Computed properties of MgFe6Ga6 (P6/mmm)

This crystal was derived from MgCo6Ge6 (P6/mmm) by replacing Ge by Ga, then replacing Co by Fe.

Quantum ESPRESSO relaxed the cell in PBEsol, with GBRV 1.5 ultrasoft PBEsol pseudopotentials, cutoffs of 50 Ry for the orbitals and 400 Ry for the density, and Gaussian smearing of 0.1 eV. A copy was also relaxed with the machine-learned potential MACE-MPA-0.

Computing times, on virtual CPUs of a shared server
Method | k-points | One run
PBEsol (Quantum ESPRESSO) | 8×8×4 | 4.2 min on 16 CPUs
MACE-MPA-0 | n/a | under 1 s on 1 CPU
One run is the wall time to compute the 13-atom cell from scratch, at fixed geometry with those k-points, plus any analysis of its bands, orbitals and charges, which differs between methods.

The density of states is a broadened average over interpolated bands, and can be 20% or more from the value at the Fermi level itself. In a related crystal, the spin moment per atom still moved on a denser k-mesh. The spins were started parallel, and another order may lie lower.

The crystal is hexagonal (P6/mmm). Its primitive cell in extended XYZ format, in Å:
13
Lattice="2.4614 0 4.2632 -4.9228 0 0 0 -8.2668 0" pbc="T T T"
Mg 0 0 0
Fe 1.231 -6.211 2.132
Fe -2.461 -6.211 0
Fe -1.231 -6.211 2.132
Fe -2.461 -2.056 0
Fe 1.231 -2.056 2.132
Fe -1.231 -2.056 2.132
Ga 0 -4.133 2.842
Ga -2.461 -4.133 1.421
Ga 0 0 2.842
Ga 0 -2.635 0
Ga 0 -5.632 0
Ga -2.461 0 1.421

Property | PBEsol | MACE-MPA-0
Formation energy (eV/atom) | −0.209 | −0.192
Spin moment per atom (μB) | 0.83 | n/a
Volume per atom (Å³) | 13.35 | 14.07
Bulk modulus (GPa) | n/a | 112
Density of states within 0.4 eV of E_F (states/eV per atom) | 0.53 | n/a

It has no band gap in PBEsol, and the states at the Fermi level are mainly Fe d.

At 0 K, MACE-MPA-0 finds no imaginary vibration in a supercell of 52 atoms.